Relaxed structures: In2SeS

Films of In2SeS were cut with (100) or (110) faces. Each has the bulk's composition, and bare surfaces. Indices refer to the conventional cell of the ordered crystal (Pmn21). The in-plane lattice was held at the bulk's, and all atoms relaxed.

The (100) surface of In2SeS (Pmn21), 10.1 Å film, relaxed in HSE06:
20
Lattice="4.9757 0 0 0 10.7401 0 0 0 21.0738" pbc="T T F"
Se 2.02 9.734 6.187
S 3.002 6.286 6.386
In 2.525 1.319 6.908
In 2.273 4.116 6.96
Se 4.732 1.03 8.434
In 0.664 9.244 8.373
In 4.305 6.784 8.45
S 0.317 4.416 8.55
In 3.141 1.479 10.537
In 1.846 4.032 10.537
S 2.857 6.339 10.537
Se 2.238 9.731 10.537
S 0.317 4.416 12.523
Se 4.732 1.03 12.64
In 4.305 6.784 12.623
In 0.664 9.244 12.701
In 2.273 4.116 14.114
In 2.525 1.319 14.166
S 3.002 6.286 14.688
Se 2.02 9.734 14.886

The (100) surface of In2SeS (Pmn21), 10.1 Å film, relaxed in PBEsol:
20
Lattice="4.4375 0 0 0 10.8767 0 0 0 21.0738" pbc="T T F"
Se 2.194 9.801 6.263
S 2.313 6.477 6.465
In 2.286 1.363 6.863
In 2.134 4.148 6.95
In 0.55 9.384 8.294
In 3.872 6.86 8.391
Se 4.434 1.121 8.535
S 0.043 4.365 8.526
In 2.509 1.421 10.537
In 1.68 4.117 10.537
S 2.356 6.509 10.537
Se 2.18 9.72 10.537
Se 4.434 1.121 12.539
S 0.043 4.365 12.548
In 3.872 6.86 12.683
In 0.55 9.384 12.78
In 2.134 4.148 14.124
In 2.286 1.363 14.211
S 2.313 6.477 14.609
Se 2.194 9.801 14.811

The (100) surface of In2SeS (Pmn21), 10.1 Å film, relaxed in r2SCAN:
20
Lattice="4.7985 0 0 0 10.844 0 0 0 21.0738" pbc="T T F"
Se 2.053 9.823 6.178
S 2.768 6.398 6.406
In 2.415 1.345 6.895
In 2.258 4.15 6.962
Se 4.641 1.041 8.439
In 4.148 6.856 8.438
In 0.668 9.317 8.35
S 0.209 4.429 8.52
In 3.007 1.489 10.537
In 1.742 4.061 10.537
S 2.668 6.409 10.537
Se 2.247 9.797 10.537
Se 4.641 1.041 12.635
S 0.209 4.429 12.553
In 4.148 6.856 12.636
In 0.668 9.317 12.724
In 2.258 4.15 14.112
In 2.415 1.345 14.179
S 2.768 6.398 14.667
Se 2.053 9.823 14.896
